Relaxed structures: Hf3NbO8

Biaxial strain was applied to Hf3NbO8 in the (001) plane. Positive strain is tensile. The atoms and the rest of the lattice relaxed, so that the only stress is the imposed one.

Hf3NbO8 (P-4m2), relaxed in MS2 (VASP):
{"group": "P-4m2", "cell": {"a": 3.56, "c": 10.265}, "sites": [["Hf", "1c", 0.5, 0.5, 0.5], ["Hf", "2e", 0, 0, 0.249], ["Nb", "1b", 0.5, 0.5, 0], ["O", "2g", 0, 0.5, 0.0981], ["O", "2g", 0, 0.5, 0.3482], ["O", "2g", 0, 0.5, 0.5992], ["O", "2g", 0, 0.5, 0.8504]]}

Hf3NbO8 (P-4m2), -0.75% biaxial strain in the (001) plane, relaxed in r2SCAN (VASP):
{"group": "P-4m2", "cell": {"a": 3.531, "c": 10.313}, "sites": [["Hf", "1c", 0.5, 0.5, 0.5], ["Hf", "2e", 0, 0, 0.2484], ["Nb", "1b", 0.5, 0.5, 0], ["O", "2g", 0, 0.5, 0.0962], ["O", "2g", 0, 0.5, 0.3478], ["O", "2g", 0, 0.5, 0.5995], ["O", "2g", 0, 0.5, 0.8512]]}

Hf3NbO8 (P-4m2), -0.75% biaxial strain in the (001) plane, relaxed in PBEsol (Quantum ESPRESSO):
{"group": "P-4m2", "cell": {"a": 3.52, "c": 10.23}, "sites": [["Hf", "1c", 0.5, 0.5, 0.5], ["Hf", "2e", 0, 0, 0.2478], ["Nb", "1b", 0.5, 0.5, 0], ["O", "2g", 0, 0.5, 0.0978], ["O", "2g", 0, 0.5, 0.3493], ["O", "2g", 0, 0.5, 0.6015], ["O", "2g", 0, 0.5, 0.8541]]}

Hf3NbO8 (P-4m2), -0.75% biaxial strain in the (001) plane, relaxed in MS2 (VASP):
{"group": "P-4m2", "cell": {"a": 3.533, "c": 10.304}, "sites": [["Hf", "1c", 0.5, 0.5, 0.5], ["Hf", "2e", 0, 0, 0.2491], ["Nb", "1b", 0.5, 0.5, 0], ["O", "2g", 0, 0.5, 0.0986], ["O", "2g", 0, 0.5, 0.3487], ["O", "2g", 0, 0.5, 0.5996], ["O", "2g", 0, 0.5, 0.8507]]}

Hf3NbO8 (P-4m2), -0.75% biaxial strain in the (001) plane, relaxed in rev-vdW-DF2 (CP2K):
{"group": "P-4m2", "cell": {"a": 3.539, "c": 10.302}, "sites": [["Hf", "1c", 0.5, 0.5, 0.5], ["Hf", "2e", 0, 0, 0.2485], ["Nb", "1b", 0.5, 0.5, 0], ["O", "2g", 0, 0.5, 0.0985], ["O", "2g", 0, 0.5, 0.349], ["O", "2g", 0, 0.5, 0.6004], ["O", "2g", 0, 0.5, 0.8523]]}

Hf3NbO8 (P-4m2), -1.5% biaxial strain in the (001) plane, relaxed in r2SCAN (VASP):
{"group": "P-4m2", "cell": {"a": 3.505, "c": 10.355}, "sites": [["Hf", "1c", 0.5, 0.5, 0.5], ["Hf", "2e", 0, 0, 0.2484], ["Nb", "1b", 0.5, 0.5, 0], ["O", "2g", 0, 0.5, 0.0965], ["O", "2g", 0, 0.5, 0.3482], ["O", "2g", 0, 0.5, 0.5998], ["O", "2g", 0, 0.5, 0.8514]]}

Hf3NbO8 (P-4m2), -1.5% biaxial strain in the (001) plane, relaxed in PBEsol (Quantum ESPRESSO):
{"group": "P-4m2", "cell": {"a": 3.493, "c": 10.272}, "sites": [["Hf", "1c", 0.5, 0.5, 0.5], ["Hf", "2e", 0, 0, 0.2478], ["Nb", "1b", 0.5, 0.5, 0], ["O", "2g", 0, 0.5, 0.0981], ["O", "2g", 0, 0.5, 0.3496], ["O", "2g", 0, 0.5, 0.6018], ["O", "2g", 0, 0.5, 0.8543]]}

Hf3NbO8 (P-4m2), -1.5% biaxial strain in the (001) plane, relaxed in MS2 (VASP):
{"group": "P-4m2", "cell": {"a": 3.506, "c": 10.347}, "sites": [["Hf", "1c", 0.5, 0.5, 0.5], ["Hf", "2e", 0, 0, 0.2492], ["Nb", "1b", 0.5, 0.5, 0], ["O", "2g", 0, 0.5, 0.099], ["O", "2g", 0, 0.5, 0.3491], ["O", "2g", 0, 0.5, 0.5999], ["O", "2g", 0, 0.5, 0.8509]]}

Hf3NbO8 (P-4m2), -1.5% biaxial strain in the (001) plane, relaxed in rev-vdW-DF2 (CP2K):
{"group": "P-4m2", "cell": {"a": 3.512, "c": 10.345}, "sites": [["Hf", "1c", 0.5, 0.5, 0.5], ["Hf", "2e", 0, 0, 0.2487], ["Nb", "1b", 0.5, 0.5, 0], ["O", "2g", 0, 0.5, 0.0988], ["O", "2g", 0, 0.5, 0.3493], ["O", "2g", 0, 0.5, 0.6006], ["O", "2g", 0, 0.5, 0.8522]]}

Hf3NbO8 (P-4m2), -2.25% biaxial strain in the (001) plane, relaxed in r2SCAN (VASP):
{"group": "P-4m2", "cell": {"a": 3.478, "c": 10.401}, "sites": [["Hf", "1c", 0.5, 0.5, 0.5], ["Hf", "2e", 0, 0, 0.2485], ["Nb", "1b", 0.5, 0.5, 0], ["O", "2g", 0, 0.5, 0.0968], ["O", "2g", 0, 0.5, 0.3484], ["O", "2g", 0, 0.5, 0.6001], ["O", "2g", 0, 0.5, 0.8516]]}

Hf3NbO8 (P-4m2), -2.25% biaxial strain in the (001) plane, relaxed in PBEsol (Quantum ESPRESSO):
{"group": "P-4m2", "cell": {"a": 3.467, "c": 10.317}, "sites": [["Hf", "1c", 0.5, 0.5, 0.5], ["Hf", "2e", 0, 0, 0.2479], ["Nb", "1b", 0.5, 0.5, 0], ["O", "2g", 0, 0.5, 0.0984], ["O", "2g", 0, 0.5, 0.3499], ["O", "2g", 0, 0.5, 0.602], ["O", "2g", 0, 0.5, 0.8545]]}

Hf3NbO8 (P-4m2), -2.25% biaxial strain in the (001) plane, relaxed in MS2 (VASP):
{"group": "P-4m2", "cell": {"a": 3.48, "c": 10.396}, "sites": [["Hf", "1c", 0.5, 0.5, 0.5], ["Hf", "2e", 0, 0, 0.2493], ["Nb", "1b", 0.5, 0.5, 0], ["O", "2g", 0, 0.5, 0.0993], ["O", "2g", 0, 0.5, 0.3494], ["O", "2g", 0, 0.5, 0.6001], ["O", "2g", 0, 0.5, 0.851]]}

Hf3NbO8 (P-4m2), -2.25% biaxial strain in the (001) plane, relaxed in rev-vdW-DF2 (CP2K):
{"group": "P-4m2", "cell": {"a": 3.486, "c": 10.392}, "sites": [["Hf", "1c", 0.5, 0.5, 0.5], ["Hf", "2e", 0, 0, 0.2488], ["Nb", "1b", 0.5, 0.5, 0], ["O", "2g", 0, 0.5, 0.0991], ["O", "2g", 0, 0.5, 0.3494], ["O", "2g", 0, 0.5, 0.6006], ["O", "2g", 0, 0.5, 0.8521]]}

Hf3NbO8 (P-4m2), -2.25% biaxial strain in the (001) plane, other dimensions held, relaxed in r2SCAN (VASP):
{"group": "P-4m2", "cell": {"a": 3.478, "c": 10.276}, "sites": [["Hf", "1c", 0.5, 0.5, 0.5], ["Hf", "2e", 0, 0, 0.2484], ["Nb", "1b", 0.5, 0.5, 0], ["O", "2g", 0, 0.5, 0.0988], ["O", "2g", 0, 0.5, 0.3503], ["O", "2g", 0, 0.5, 0.602], ["O", "2g", 0, 0.5, 0.8537]]}

Hf3NbO8 (P-4m2), -2.25% biaxial strain in the (001) plane, other dimensions held, relaxed in PBEsol (Quantum ESPRESSO):
{"group": "P-4m2", "cell": {"a": 3.467, "c": 10.192}, "sites": [["Hf", "1c", 0.5, 0.5, 0.5], ["Hf", "2e", 0, 0, 0.2479], ["Nb", "1b", 0.5, 0.5, 0], ["O", "2g", 0, 0.5, 0.1003], ["O", "2g", 0, 0.5, 0.3519], ["O", "2g", 0, 0.5, 0.6041], ["O", "2g", 0, 0.5, 0.8565]]}

Hf3NbO8 (P-4m2), -2.25% biaxial strain in the (001) plane, other dimensions held, relaxed in MS2 (VASP):
{"group": "P-4m2", "cell": {"a": 3.48, "c": 10.265}, "sites": [["Hf", "1c", 0.5, 0.5, 0.5], ["Hf", "2e", 0, 0, 0.2493], ["Nb", "1b", 0.5, 0.5, 0], ["O", "2g", 0, 0.5, 0.1013], ["O", "2g", 0, 0.5, 0.3513], ["O", "2g", 0, 0.5, 0.6021], ["O", "2g", 0, 0.5, 0.8531]]}

Hf3NbO8 (P-4m2), -2.25% biaxial strain in the (001) plane, other dimensions held, relaxed in rev-vdW-DF2 (CP2K):
{"group": "P-4m2", "cell": {"a": 3.486, "c": 10.272}, "sites": [["Hf", "1c", 0.5, 0.5, 0.5], ["Hf", "2e", 0, 0, 0.2488], ["Nb", "1b", 0.5, 0.5, 0], ["O", "2g", 0, 0.5, 0.1008], ["O", "2g", 0, 0.5, 0.3514], ["O", "2g", 0, 0.5, 0.6028], ["O", "2g", 0, 0.5, 0.8541]]}
